Computed properties of VFeCoNi (Pmmm)

VFeCoNi was built from MnFePtNi (Pmmm; itself made from PtNi3 by substitution) by replacing Mn by Pd, then replacing Pt by Co, then replacing Pd by V.

The geometry is from PBE (VASP, 500 eV cutoff) under symmetry constraints. Values from the machine-learned potential SevenNet-0 follow a separate relaxation.

Computing times, on virtual CPUs of a shared server
Method | k-points | One run
PBE (VASP) | 9×10×10 | 3.5 min on 2 CPUs
SevenNet-0 | n/a | under 1 s on 1 CPU
One run is the wall time to compute the 4-atom cell from scratch, at fixed geometry with those k-points, plus any analysis of its bands, orbitals and charges, which differs between methods.

Bulk VFeCoNi was computed with parallel spins. At its relaxed geometry under PBE, the lower of two antiparallel starts ends about 60 meV per magnetic atom higher, and no other order was tried.

The crystal is orthorhombic (Pmmm). Its primitive cell in extended XYZ format, in Å:
4
Lattice="3.5215 0 0 0 3.5752 0 0 0 3.578" pbc="T T T"
V 1.761 0 1.789
Fe 0 1.788 1.789
Ni 1.761 1.788 0
Co 0 0 0

At 0 K, SevenNet-0 finds it unstable, with imaginary vibration in a supercell of 64 atoms (down to 61i cm⁻¹).

Property | Method and value
Formation energy (eV/atom) | SevenNet-0 gives −0.149
Volume per atom (Å³) | SevenNet-0 gives 11.27
Bulk modulus (GPa) | SevenNet-0 gives 155